Relaxed structures: NbW2Mo3

Biaxial strain was applied to NbW2Mo3 in the (010) plane. Positive strain is tensile. Indices refer to the conventional cell of the ordered crystal (C2/m). The atoms and the rest of the lattice relaxed, so that the only stress is the imposed one.

NbW2Mo3 (C2/m), relaxed in r2SCAN (VASP):
{"group": "C2/m", "cell": {"a": 9.522, "b": 4.512, "c": 5.5, "beta": 125.13}, "sites": [["Mo", "2b", 0, 0.5, 0], ["Mo", "4i", 0.1654, 0, 0.3324], ["Nb", "2d", 0, 0.5, 0.5], ["W", "4i", 0.1684, 0, 0.8363]]}

NbW2Mo3 (C2/m), relaxed in PBEsol (VASP):
{"group": "C2/m", "cell": {"a": 9.46, "b": 4.477, "c": 5.467, "beta": 125.16}, "sites": [["Mo", "2b", 0, 0.5, 0], ["Mo", "4i", 0.1656, 0, 0.3324], ["Nb", "2d", 0, 0.5, 0.5], ["W", "4i", 0.1681, 0, 0.8358]]}

NbW2Mo3 (C2/m), -1.6% biaxial strain in the (010) plane, relaxed in r2SCAN (VASP):
{"group": "C2/m", "cell": {"a": 9.37, "b": 4.574, "c": 5.413, "beta": 125.13}, "sites": [["Mo", "2b", 0, 0.5, 0], ["Mo", "4i", 0.1654, 0, 0.3324], ["Nb", "2d", 0, 0.5, 0.5], ["W", "4i", 0.168, 0, 0.8356]]}

NbW2Mo3 (C2/m), -1.6% biaxial strain in the (010) plane, relaxed in PBEsol (VASP):
{"group": "C2/m", "cell": {"a": 9.309, "b": 4.543, "c": 5.379, "beta": 125.16}, "sites": [["Mo", "2b", 0, 0.5, 0], ["Mo", "4i", 0.1656, 0, 0.3324], ["Nb", "2d", 0, 0.5, 0.5], ["W", "4i", 0.1678, 0, 0.8352]]}

NbW2Mo3 (C2/m), -0.8% biaxial strain in the (010) plane, relaxed in r2SCAN (VASP):
{"group": "C2/m", "cell": {"a": 9.447, "b": 4.543, "c": 5.457, "beta": 125.13}, "sites": [["Mo", "2b", 0, 0.5, 0], ["Mo", "4i", 0.1654, 0, 0.3324], ["Nb", "2d", 0, 0.5, 0.5], ["W", "4i", 0.1682, 0, 0.8359]]}

NbW2Mo3 (C2/m), -0.8% biaxial strain in the (010) plane, relaxed in PBEsol (VASP):
{"group": "C2/m", "cell": {"a": 9.384, "b": 4.511, "c": 5.423, "beta": 125.16}, "sites": [["Mo", "2b", 0, 0.5, 0], ["Mo", "4i", 0.1656, 0, 0.3324], ["Nb", "2d", 0, 0.5, 0.5], ["W", "4i", 0.1679, 0, 0.8355]]}

NbW2Mo3 (C2/m), +0.8% biaxial strain in the (010) plane, relaxed in r2SCAN (VASP):
{"group": "C2/m", "cell": {"a": 9.599, "b": 4.477, "c": 5.545, "beta": 125.13}, "sites": [["Mo", "2b", 0, 0.5, 0], ["Mo", "4i", 0.1654, 0, 0.3324], ["Nb", "2d", 0, 0.5, 0.5], ["W", "4i", 0.1686, 0, 0.8367]]}

NbW2Mo3 (C2/m), +0.8% biaxial strain in the (010) plane, relaxed in PBEsol (VASP):
{"group": "C2/m", "cell": {"a": 9.536, "b": 4.444, "c": 5.51, "beta": 125.16}, "sites": [["Mo", "2b", 0, 0.5, 0], ["Mo", "4i", 0.1657, 0, 0.3324], ["Nb", "2d", 0, 0.5, 0.5], ["W", "4i", 0.1682, 0, 0.8362]]}

NbW2Mo3 (C2/m), +1.6% biaxial strain in the (010) plane, relaxed in r2SCAN (VASP):
{"group": "C2/m", "cell": {"a": 9.675, "b": 4.444, "c": 5.589, "beta": 125.13}, "sites": [["Mo", "2b", 0, 0.5, 0], ["Mo", "4i", 0.1655, 0, 0.3324], ["Nb", "2d", 0, 0.5, 0.5], ["W", "4i", 0.1688, 0, 0.8371]]}

NbW2Mo3 (C2/m), +1.6% biaxial strain in the (010) plane, relaxed in PBEsol (VASP):
{"group": "C2/m", "cell": {"a": 9.611, "b": 4.413, "c": 5.554, "beta": 125.16}, "sites": [["Mo", "2b", 0, 0.5, 0], ["Mo", "4i", 0.1657, 0, 0.3324], ["Nb", "2d", 0, 0.5, 0.5], ["W", "4i", 0.1684, 0, 0.8366]]}

NbW2Mo3 (C2/m), +1.6% biaxial strain in the (010) plane, other dimensions held, relaxed in r2SCAN (VASP):
{"group": "C2/m", "cell": {"a": 9.675, "b": 4.512, "c": 5.589, "beta": 125.13}, "sites": [["Mo", "2b", 0, 0.5, 0], ["Mo", "4i", 0.1653, 0, 0.3324], ["Nb", "2d", 0, 0.5, 0.5], ["W", "4i", 0.1688, 0, 0.8371]]}

NbW2Mo3 (C2/m), +1.6% biaxial strain in the (010) plane, other dimensions held, relaxed in PBEsol (VASP):
{"group": "C2/m", "cell": {"a": 9.611, "b": 4.477, "c": 5.554, "beta": 125.16}, "sites": [["Mo", "2b", 0, 0.5, 0], ["Mo", "4i", 0.1655, 0, 0.3324], ["Nb", "2d", 0, 0.5, 0.5], ["W", "4i", 0.1684, 0, 0.8366]]}
